Relaxed structures: CdHgSe2

In CdHgSe2, every Hg atom was replaced by Mg, Zn or Sn. Each began in the structure of CdHgSe2, and the atoms and the lattice relaxed within its symmetry.

CdHgSe2 (P4/mmm), relaxed in BEEF-vdW (VASP):
{"group": "P4/mmm", "cell": {"a": 4.134, "c": 5.834}, "sites": [["Cd", "1d", 0.5, 0.5, 0.5], ["Hg", "1a", 0, 0, 0], ["Se", "1b", 0, 0, 0.5], ["Se", "1c", 0.5, 0.5, 0]]}

CdHgSe2 (P4/mmm), relaxed in HSEsol (our DFT code):
{"group": "P4/mmm", "cell": {"a": 3.981, "c": 5.65}, "sites": [["Cd", "1d", 0.5, 0.5, 0.5], ["Hg", "1a", 0, 0, 0], ["Se", "1b", 0, 0, 0.5], ["Se", "1c", 0.5, 0.5, 0]]}

CdHgSe2 (P4/mmm), relaxed in WC (SIESTA):
{"group": "P4/mmm", "cell": {"a": 4.023, "c": 5.671}, "sites": [["Cd", "1d", 0.5, 0.5, 0.5], ["Hg", "1a", 0, 0, 0], ["Se", "1b", 0, 0, 0.5], ["Se", "1c", 0.5, 0.5, 0]]}

MgCdSe2 (P4/mmm), relaxed in HSEsol (our DFT code):
{"group": "P4/mmm", "cell": {"a": 3.916, "c": 5.544}, "sites": [["Cd", "1d", 0.5, 0.5, 0.5], ["Mg", "1a", 0, 0, 0], ["Se", "1b", 0, 0, 0.5], ["Se", "1c", 0.5, 0.5, 0]]}

MgCdSe2 (P4/mmm), relaxed in WC (SIESTA):
{"group": "P4/mmm", "cell": {"a": 3.955, "c": 5.598}, "sites": [["Cd", "1d", 0.5, 0.5, 0.5], ["Mg", "1a", 0, 0, 0], ["Se", "1b", 0, 0, 0.5], ["Se", "1c", 0.5, 0.5, 0]]}

ZnCdSe2 (P4/mmm), unstable to distortion according to a learned potential, relaxed in r2SCAN (our DFT code):
{"group": "P4/mmm", "cell": {"a": 3.905, "c": 5.528}, "sites": [["Cd", "1d", 0.5, 0.5, 0.5], ["Se", "1b", 0, 0, 0.5], ["Se", "1c", 0.5, 0.5, 0], ["Zn", "1a", 0, 0, 0]]}

ZnCdSe2 (P4/mmm), unstable to distortion according to a learned potential, relaxed in PBEsol (our DFT code):
{"group": "P4/mmm", "cell": {"a": 3.869, "c": 5.469}, "sites": [["Cd", "1d", 0.5, 0.5, 0.5], ["Se", "1b", 0, 0, 0.5], ["Se", "1c", 0.5, 0.5, 0], ["Zn", "1a", 0, 0, 0]]}

ZnCdSe2 (P4/mmm), unstable to distortion according to a learned potential, relaxed in BEEF-vdW (VASP):
{"group": "P4/mmm", "cell": {"a": 3.984, "c": 5.639}, "sites": [["Cd", "1d", 0.5, 0.5, 0.5], ["Se", "1b", 0, 0, 0.5], ["Se", "1c", 0.5, 0.5, 0], ["Zn", "1a", 0, 0, 0]]}

ZnCdSe2 (P4/mmm), unstable to distortion according to a learned potential, relaxed in HSE06 (our DFT code):
{"group": "P4/mmm", "cell": {"a": 3.913, "c": 5.527}, "sites": [["Cd", "1d", 0.5, 0.5, 0.5], ["Se", "1b", 0, 0, 0.5], ["Se", "1c", 0.5, 0.5, 0], ["Zn", "1a", 0, 0, 0]]}

ZnCdSe2 (P4/mmm), unstable to distortion according to a learned potential, relaxed in HSEsol (our DFT code):
{"group": "P4/mmm", "cell": {"a": 3.867, "c": 5.461}, "sites": [["Cd", "1d", 0.5, 0.5, 0.5], ["Se", "1b", 0, 0, 0.5], ["Se", "1c", 0.5, 0.5, 0], ["Zn", "1a", 0, 0, 0]]}

ZnCdSe2 (P4/mmm), unstable to distortion according to a learned potential, relaxed in WC (SIESTA):
{"group": "P4/mmm", "cell": {"a": 3.898, "c": 5.511}, "sites": [["Cd", "1d", 0.5, 0.5, 0.5], ["Se", "1b", 0, 0, 0.5], ["Se", "1c", 0.5, 0.5, 0], ["Zn", "1a", 0, 0, 0]]}

CdSnSe2 (P4/mmm), relaxed in PBEsol+D3(BJ) (VASP):
{"group": "P4/mmm", "cell": {"a": 4.042, "c": 5.709}, "sites": [["Cd", "1d", 0.5, 0.5, 0.5], ["Se", "1b", 0, 0, 0.5], ["Se", "1c", 0.5, 0.5, 0], ["Sn", "1a", 0, 0, 0]]}

CdSnSe2 (P4/mmm), relaxed in BEEF-vdW (VASP):
{"group": "P4/mmm", "cell": {"a": 4.215, "c": 5.958}, "sites": [["Cd", "1d", 0.5, 0.5, 0.5], ["Se", "1b", 0, 0, 0.5], ["Se", "1c", 0.5, 0.5, 0], ["Sn", "1a", 0, 0, 0]]}

CdSnSe2 (P4/mmm), relaxed in HSEsol (our DFT code):
{"group": "P4/mmm", "cell": {"a": 4.084, "c": 5.773}, "sites": [["Cd", "1d", 0.5, 0.5, 0.5], ["Se", "1b", 0, 0, 0.5], ["Se", "1c", 0.5, 0.5, 0], ["Sn", "1a", 0, 0, 0]]}

CdSnSe2 (P4/mmm), relaxed in WC (SIESTA):
{"group": "P4/mmm", "cell": {"a": 4.123, "c": 5.82}, "sites": [["Cd", "1d", 0.5, 0.5, 0.5], ["Se", "1b", 0, 0, 0.5], ["Se", "1c", 0.5, 0.5, 0], ["Sn", "1a", 0, 0, 0]]}

CdSnSe2 (P4/mmm), held on the lattice of CdHgSe2, relaxed in r2SCAN (our DFT code):
{"group": "P4/mmm", "cell": {"a": 4.044, "c": 5.706}, "sites": [["Cd", "1d", 0.5, 0.5, 0.5], ["Se", "1b", 0, 0, 0.5], ["Se", "1c", 0.5, 0.5, 0], ["Sn", "1a", 0, 0, 0]]}

CdSnSe2 (P4/mmm), held on the lattice of CdHgSe2, relaxed in PBEsol (our DFT code):
{"group": "P4/mmm", "cell": {"a": 4.002, "c": 5.63}, "sites": [["Cd", "1d", 0.5, 0.5, 0.5], ["Se", "1b", 0, 0, 0.5], ["Se", "1c", 0.5, 0.5, 0], ["Sn", "1a", 0, 0, 0]]}

CdSnSe2 (P4/mmm), held on the lattice of CdHgSe2, relaxed in BEEF-vdW (VASP):
{"group": "P4/mmm", "cell": {"a": 4.134, "c": 5.834}, "sites": [["Cd", "1d", 0.5, 0.5, 0.5], ["Se", "1b", 0, 0, 0.5], ["Se", "1c", 0.5, 0.5, 0], ["Sn", "1a", 0, 0, 0]]}

CdSnSe2 (P4/mmm), held on the lattice of CdHgSe2, relaxed in HSE06 (our DFT code):
{"group": "P4/mmm", "cell": {"a": 4.031, "c": 5.723}, "sites": [["Cd", "1d", 0.5, 0.5, 0.5], ["Se", "1b", 0, 0, 0.5], ["Se", "1c", 0.5, 0.5, 0], ["Sn", "1a", 0, 0, 0]]}

CdSnSe2 (P4/mmm), held on the lattice of CdHgSe2, relaxed in HSEsol (our DFT code):
{"group": "P4/mmm", "cell": {"a": 3.981, "c": 5.649}, "sites": [["Cd", "1d", 0.5, 0.5, 0.5], ["Se", "1b", 0, 0, 0.5], ["Se", "1c", 0.5, 0.5, 0], ["Sn", "1a", 0, 0, 0]]}

CdSnSe2 (P4/mmm), held on the lattice of CdHgSe2, relaxed in WC (SIESTA):
{"group": "P4/mmm", "cell": {"a": 4.023, "c": 5.671}, "sites": [["Cd", "1d", 0.5, 0.5, 0.5], ["Se", "1b", 0, 0, 0.5], ["Se", "1c", 0.5, 0.5, 0], ["Sn", "1a", 0, 0, 0]]}
